LiGd2ZnIn2 (P-6m2)

The starting structure is that of GdZnIn (P6_3/mmc), with half of the Zn replaced by Li in one ordered arrangement.

How was it computed?
PBE: plane-wave DFT (VASP), gave the structure
PET-OMat-S: machine-learned potential, relaxed for itself

Computing times, on virtual CPUs of a shared server
Method | k-points | One run
PBE (VASP) | 9×9×5 | 6.9 min on 8 CPUs
r2SCAN+D3(BJ) (VASP) | 9×9×5 | 16 min on 8 CPUs
PET-OMat-S | n/a | under 1 s on 1 CPU
One run is the wall time to compute the 6-atom cell from scratch, at fixed geometry with those k-points, plus any analysis of its bands, orbitals and charges, which differs between methods.

A machine-learned potential finds that this structure, once disturbed, distorts and gains at least 17 meV per atom. PBE: The 4f electrons are frozen in the core as in Lu3+, so there are no 4f levels or moments; without U the 4f levels lie too near the Fermi level. The spins were started parallel, and another order may lie lower.

Where are the atoms?
The crystal is hexagonal (P-6m2). Its primitive cell in JSON:
{"lattice_angstrom": [[4.798, 0.0, 0.0], [-2.399, 4.1552, 0.0], [0.0, 0.0, 7.2157]], "species": ["Li", "Zn", "In", "In", "Gd", "Gd"], "fractional": [[0.3333, 0.6667, 0.0], [0.0, 0.0, 0.5], [0.0, 0.0, 0.0], [0.3333, 0.6667, 0.5], [0.6667, 0.3333, 0.2492], [0.6667, 0.3333, 0.7508]]}

What does the calculation predict?
Method | Formation energy (eV/atom) | Spin moment per atom (μB) | Volume per atom (Å³) | Bulk modulus (GPa)
PBE | −0.389 | 2.52 | 23.98 | n/a
PET-OMat-S | −0.390 | n/a | 23.92 | 45

It has no band gap in PBE, and the states at the Fermi level are mainly Gd f, Gd d and In p.

What is known of its stability?
At 0 K, PET-OMat-S finds it unstable, with imaginary vibration at the zone centre (down to 37i cm⁻¹).